Relaxed structures from a DFT study of Sn on Se's site in As2Se3 (C2/m)

They can include metastable forms and reference structures, such as a clean host or a free molecule. Learned potentials proposed many of the starting structures, and made any amorphous part.

A periodic cell (20 As and 30 Se atoms), relaxed in HSE06:
50
Lattice="-0.8078 0 9.4708 6.8407 -9.333 0.0162 6.8407 9.333 0.0162" pbc="T T T"
Se 5.001 -5.599 0.274
Se 5.024 -1.89 0.276
Se 11.814 0.004 0.336
Se 5.011 1.873 0.296
Se 4.972 5.601 0.31
As 9.514 -3.715 1.294
As 2.741 -1.883 1.309
As 2.738 1.884 1.329
As 9.532 3.744 1.286
As 9.565 0.02 1.388
Se 7.113 -7.483 2.741
Se 7.065 -3.736 2.744
Se 7.104 3.735 2.727
Se 7.124 7.467 2.73
Se 7.066 0.001 2.755
Se 3.462 -3.748 3.205
Se 10.261 -1.859 3.192
Se 3.487 0 3.216
Se 10.277 1.829 3.195
Se 3.431 3.733 3.202
As 8.05 -5.601 4.073
As 8.039 -1.87 4.076
As 1.256 -0.01 4.063
As 8.053 1.868 4.075
As 8.079 5.598 4.069
As 4.829 -5.614 5.434
As 4.8 -1.858 5.404
As 4.803 1.874 5.402
As 4.834 5.601 5.441
As 11.652 -0.013 5.45
Se 9.443 -3.733 6.297
Se 2.582 -1.858 6.288
Se 9.421 -0.014 6.313
Se 2.587 1.856 6.305
Se 9.442 3.71 6.281
Se 5.786 0.005 6.721
Se 5.786 -7.49 6.771
Se 5.773 -3.731 6.77
Se 5.784 3.73 6.766
Se 5.792 7.471 6.777
As 3.318 0.014 8.143
As 3.369 -3.72 8.171
As 10.132 -1.864 8.188
As 10.145 1.871 8.185
As 3.343 3.734 8.192
Se 7.885 -5.625 9.212
Se 7.862 -1.89 9.187
Se 1.062 -0.016 9.191
Se 7.872 1.892 9.196
Se 7.893 5.613 9.223

A periodic cell (20 As and 30 Se atoms), relaxed in DD-RSH-CAM:
50
Lattice="-0.8078 0 9.4708 6.8407 -9.333 0.0162 6.8407 9.333 0.0162" pbc="T T T"
Se 4.987 -5.61 0.293
Se 5.015 -1.877 0.287
Se 11.838 0.01 0.288
Se 5.03 1.896 0.266
Se 5.026 5.625 0.255
As 9.545 -3.73 1.323
As 2.725 -1.881 1.334
As 2.726 1.872 1.299
As 9.517 3.732 1.321
As 9.544 0.004 1.354
Se 7.137 -7.47 2.728
Se 7.158 -3.734 2.734
Se 7.119 7.481 2.731
Se 7.131 0.001 2.767
Se 7.107 3.739 2.758
Se 3.457 -3.726 3.19
Se 10.335 -1.846 3.221
Se 3.492 -0.01 3.218
Se 10.305 1.875 3.202
Se 3.489 3.737 3.223
As 8.102 -5.604 4.094
As 8.12 -1.863 4.12
As 1.256 0.006 4.075
As 8.097 1.87 4.124
As 8.072 5.605 4.092
As 4.802 -5.596 5.418
As 4.79 -1.862 5.399
As 11.611 0.013 5.405
As 4.78 1.869 5.385
As 4.766 5.61 5.377
Se 9.392 -3.725 6.283
Se 2.566 -1.858 6.311
Se 9.38 0.015 6.276
Se 2.561 1.854 6.291
Se 9.406 3.751 6.28
Se 5.774 0.002 6.723
Se 5.744 3.741 6.738
Se 5.735 7.479 6.741
Se 5.747 -7.464 6.772
Se 5.764 -3.728 6.772
As 3.323 -0.002 8.14
As 3.335 -3.722 8.184
As 10.166 -1.868 8.18
As 10.156 1.874 8.187
As 3.366 3.737 8.166
Se 7.883 -5.603 9.234
Se 7.862 -1.886 9.236
Se 1.051 0.017 9.189
Se 7.853 1.861 9.222
Se 7.868 5.616 9.212

A periodic cell (20 As, 29 Se and 1 Sn atoms, charge -1, net moment 1 μB), relaxed in HSE06:
50
Lattice="-0.8078 0 9.4708 6.8407 -9.333 0.0162 6.8407 9.333 0.0162" pbc="T T T"
Se 4.965 -5.656 0.27
Se 5.055 -1.906 0.307
Se 11.754 -0.005 0.327
Se 5.048 1.9 0.317
Se 4.965 5.652 0.274
As 9.516 3.744 1.246
As 9.517 -3.728 1.264
As 2.845 -1.861 1.348
As 2.831 1.867 1.34
As 9.485 0.009 1.35
Se 7.077 -3.791 2.749
Se 7.091 -7.507 2.766
Se 7.029 -0.001 2.809
Se 7.076 3.788 2.755
Se 7.093 7.494 2.768
Se 3.449 -3.731 3.181
Se 10.232 -1.858 3.167
Se 10.237 1.849 3.164
Se 3.441 3.725 3.189
Sn 3.602 0.008 3.339
As 8.044 -5.637 4.075
As 8.045 -1.91 4.105
As 8.052 1.906 4.102
As 8.055 5.631 4.075
As 1.018 -0.005 4.236
As 4.755 -1.649 5.285
As 4.766 1.748 5.332
As 4.889 -5.633 5.473
As 11.74 -0.01 5.46
As 4.855 5.624 5.453
Se 9.432 -0.007 6.249
Se 9.429 -3.734 6.284
Se 2.619 -1.832 6.313
Se 2.606 1.837 6.319
Se 9.448 3.718 6.278
Se 5.851 0.028 6.659
Se 5.772 -7.54 6.845
Se 5.799 -3.908 6.796
Se 5.795 3.874 6.763
Se 5.77 7.504 6.833
As 3.386 -3.772 8.117
As 3.36 3.77 8.141
As 10.105 -1.843 8.159
As 3.368 -0.001 8.193
As 10.11 1.837 8.155
Se 7.911 -5.591 9.171
Se 7.816 -1.88 9.177
Se 1.133 -0.002 9.192
Se 7.817 1.869 9.173
Se 7.913 5.578 9.16

A periodic cell (20 As, 29 Se and 1 Sn atoms, charge -1, net moment 1 μB), relaxed in DD-RSH-CAM:
50
Lattice="-0.8078 0 9.4708 6.8407 -9.333 0.0162 6.8407 9.333 0.0162" pbc="T T T"
Se 4.954 -5.669 0.289
Se 5.094 -1.928 0.267
Se 5.036 1.914 0.33
Se 4.93 5.634 0.31
Se 11.753 -0.034 0.355
As 9.466 3.793 1.194
As 9.461 -3.7 1.267
As 2.864 -1.884 1.309
As 2.803 1.885 1.307
As 9.509 0.044 1.427
Se 7.062 -7.538 2.764
Se 7.033 -3.787 2.757
Se 7.021 -0.008 2.825
Se 7.06 3.769 2.779
Se 7.103 7.467 2.759
Se 3.466 -3.743 3.173
Se 10.227 -1.879 3.18
Se 10.247 1.824 3.195
Se 3.395 3.71 3.198
Sn 3.592 0.042 3.275
As 7.992 -5.655 4.067
As 8.03 -1.933 4.129
As 8.046 1.892 4.114
As 8.073 5.617 4.07
As 1.021 -0.029 4.23
As 4.83 -1.487 5.175
As 11.728 -0.04 5.444
As 4.819 1.95 5.397
As 4.806 5.638 5.425
As 4.962 -5.663 5.52
Se 9.399 -3.745 6.27
Se 2.733 -1.833 6.275
Se 9.422 -0.032 6.266
Se 2.6 1.844 6.31
Se 9.508 3.683 6.256
Se 5.878 0.146 6.642
Se 5.795 3.853 6.769
Se 5.76 7.455 6.813
Se 5.785 -7.609 6.861
Se 5.808 -3.964 6.933
As 3.52 -3.768 8.082
As 3.36 0.004 8.112
As 10.072 -1.835 8.172
As 10.116 1.845 8.176
As 3.333 3.782 8.209
Se 1.14 -0.035 9.139
Se 7.886 -5.597 9.166
Se 7.796 -1.878 9.176
Se 7.817 1.861 9.171
Se 7.86 5.577 9.178
